Relaxed structures: HfZrTaS6

Hydrostatic pressure was applied to HfZrTaS6. The atoms and the lattice relaxed at each pressure.

HfZrTaS6 (P3m1), relaxed in rev-vdW-DF2 (VASP):
{"group": "P3m1", "cell": {"a": 3.539, "c": 17.48}, "sites": [["Hf", "1a", 0, 0, 0.332], ["S", "1b", "1/3", "2/3", 0.0835], ["S", "1b", "1/3", "2/3", 0.417], ["S", "1b", "1/3", "2/3", 0.7549], ["S", "1c", "2/3", "1/3", 0.2467], ["S", "1c", "2/3", "1/3", 0.5814], ["S", "1c", "2/3", "1/3", 0.9165], ["Ta", "1a", 0, 0, 0], ["Zr", "1a", 0, 0, 0.668]]}

HfZrTaS6 (P3m1), at 0.5 GPa, relaxed in r2SCAN+D3(BJ) (VASP):
{"group": "P3m1", "cell": {"a": 3.544, "c": 17.415}, "sites": [["Hf", "1a", 0, 0, 0.332], ["S", "1b", "1/3", "2/3", 0.0825], ["S", "1b", "1/3", "2/3", 0.416], ["S", "1b", "1/3", "2/3", 0.7541], ["S", "1c", "2/3", "1/3", 0.2478], ["S", "1c", "2/3", "1/3", 0.5821], ["S", "1c", "2/3", "1/3", 0.9175], ["Ta", "1a", 0, 0, 0], ["Zr", "1a", 0, 0, 0.668]]}

HfZrTaS6 (P3m1), at 0.5 GPa, relaxed in rev-vdW-DF2 (VASP):
{"group": "P3m1", "cell": {"a": 3.531, "c": 17.317}, "sites": [["Hf", "1a", 0, 0, 0.3321], ["S", "1b", "1/3", "2/3", 0.0844], ["S", "1b", "1/3", "2/3", 0.4179], ["S", "1b", "1/3", "2/3", 0.7557], ["S", "1c", "2/3", "1/3", 0.2459], ["S", "1c", "2/3", "1/3", 0.5804], ["S", "1c", "2/3", "1/3", 0.9156], ["Ta", "1a", 0, 0, 0], ["Zr", "1a", 0, 0, 0.6679]]}

HfZrTaS6 (P3m1), at 1 GPa, relaxed in r2SCAN+D3(BJ) (VASP):
{"group": "P3m1", "cell": {"a": 3.537, "c": 17.272}, "sites": [["Hf", "1a", 0, 0, 0.332], ["S", "1b", "1/3", "2/3", 0.0833], ["S", "1b", "1/3", "2/3", 0.4168], ["S", "1b", "1/3", "2/3", 0.7549], ["S", "1c", "2/3", "1/3", 0.247], ["S", "1c", "2/3", "1/3", 0.5813], ["S", "1c", "2/3", "1/3", 0.9168], ["Ta", "1a", 0, 0, 0], ["Zr", "1a", 0, 0, 0.668]]}

HfZrTaS6 (P3m1), at 1 GPa, relaxed in rev-vdW-DF2 (VASP):
{"group": "P3m1", "cell": {"a": 3.523, "c": 17.184}, "sites": [["Hf", "1a", 0, 0, 0.3321], ["S", "1b", "1/3", "2/3", 0.0851], ["S", "1b", "1/3", "2/3", 0.4187], ["S", "1b", "1/3", "2/3", 0.7565], ["S", "1c", "2/3", "1/3", 0.2451], ["S", "1c", "2/3", "1/3", 0.5797], ["S", "1c", "2/3", "1/3", 0.9149], ["Ta", "1a", 0, 0, 0], ["Zr", "1a", 0, 0, 0.6679]]}

HfZrTaS6 (P3m1), at 2 GPa, relaxed in r2SCAN+D3(BJ) (VASP):
{"group": "P3m1", "cell": {"a": 3.523, "c": 17.041}, "sites": [["Hf", "1a", 0, 0, 0.332], ["S", "1b", "1/3", "2/3", 0.0846], ["S", "1b", "1/3", "2/3", 0.418], ["S", "1b", "1/3", "2/3", 0.7562], ["S", "1c", "2/3", "1/3", 0.2456], ["S", "1c", "2/3", "1/3", 0.5799], ["S", "1c", "2/3", "1/3", 0.9156], ["Ta", "1a", 0, 0, 0.0001], ["Zr", "1a", 0, 0, 0.6679]]}

HfZrTaS6 (P3m1), at 2 GPa, relaxed in rev-vdW-DF2 (VASP):
{"group": "P3m1", "cell": {"a": 3.508, "c": 16.969}, "sites": [["Hf", "1a", 0, 0, 0.332], ["S", "1b", "1/3", "2/3", 0.0864], ["S", "1b", "1/3", "2/3", 0.4199], ["S", "1b", "1/3", "2/3", 0.7579], ["S", "1c", "2/3", "1/3", 0.2437], ["S", "1c", "2/3", "1/3", 0.5784], ["S", "1c", "2/3", "1/3", 0.9137], ["Ta", "1a", 0, 0, 0], ["Zr", "1a", 0, 0, 0.6679]]}
